Relaxed structures: Pd

In pure Pd, one Pd atom in 27 was replaced by Ca, Y or Hf. All runs used one cell of 27 atoms, in which the atoms and the lattice relaxed.

Ca substituting for Pd in Pd (Fm-3m), 1 in 27, relaxed in r2SCAN:
{"group": "Fm-3m", "cell": {"a": 11.789}, "sites": [["Ca", "4a", 0, 0, 0], ["Pd", "24e", 0, 0, 0.3329], ["Pd", "32f", 0.1667, 0.1667, 0.3333], ["Pd", "48h", 0, 0.1679, 0.1679]]}

Ca substituting for Pd in Pd (Fm-3m), 1 in 27, relaxed in PBEsol:
{"group": "Fm-3m", "cell": {"a": 11.688}, "sites": [["Ca", "4a", 0, 0, 0], ["Pd", "24e", 0, 0, 0.3328], ["Pd", "32f", 0.1667, 0.1667, 0.3333], ["Pd", "48h", 0, 0.1679, 0.1679]]}

Ca substituting for Pd in Pd (Fm-3m), 1 in 27, relaxed in HSE06:
{"group": "Fm-3m", "cell": {"a": 11.791}, "sites": [["Ca", "4a", 0, 0, 0], ["Pd", "24e", 0, 0, 0.3335], ["Pd", "32f", 0.1667, 0.1667, 0.3333], ["Pd", "48h", 0, 0.1679, 0.1679]]}

Y substituting for Pd in Pd (Fm-3m), 1 in 27, relaxed in r2SCAN:
{"group": "Fm-3m", "cell": {"a": 11.805}, "sites": [["Pd", "24e", 0, 0, 0.3331], ["Pd", "32f", 0.1667, 0.1667, 0.3333], ["Pd", "48h", 0, 0.168, 0.168], ["Y", "4a", 0, 0, 0]]}

Y substituting for Pd in Pd (Fm-3m), 1 in 27, relaxed in PBEsol:
{"group": "Fm-3m", "cell": {"a": 11.704}, "sites": [["Pd", "24e", 0, 0, 0.333], ["Pd", "32f", 0.1667, 0.1667, 0.3333], ["Pd", "48h", 0, 0.168, 0.168], ["Y", "4a", 0, 0, 0]]}

Y substituting for Pd in Pd (Fm-3m), 1 in 27, relaxed in HSE06:
{"group": "Fm-3m", "cell": {"a": 11.804}, "sites": [["Pd", "24e", 0, 0, 0.3335], ["Pd", "32f", 0.1666, 0.1666, 0.3334], ["Pd", "48h", 0, 0.1678, 0.1678], ["Y", "4a", 0, 0, 0]]}

Hf substituting for Pd in Pd (Fm-3m), 1 in 27, relaxed in r2SCAN:
{"group": "Fm-3m", "cell": {"a": 11.757}, "sites": [["Hf", "4a", 0, 0, 0], ["Pd", "24e", 0, 0, 0.3333], ["Pd", "32f", 0.1667, 0.1667, 0.3333], ["Pd", "48h", 0, 0.1659, 0.1659]]}

Hf substituting for Pd in Pd (Fm-3m), 1 in 27, relaxed in PBEsol:
{"group": "Fm-3m", "cell": {"a": 11.663}, "sites": [["Hf", "4a", 0, 0, 0], ["Pd", "24e", 0, 0, 0.3332], ["Pd", "32f", 0.1667, 0.1667, 0.3333], ["Pd", "48h", 0, 0.1662, 0.1662]]}

Hf substituting for Pd in Pd (Fm-3m), 1 in 27, relaxed in HSE06:
{"group": "Fm-3m", "cell": {"a": 11.759}, "sites": [["Hf", "4a", 0, 0, 0], ["Pd", "24e", 0, 0, 0.3334], ["Pd", "32f", 0.1664, 0.1664, 0.3336], ["Pd", "48h", 0, 0.1657, 0.1657]]}
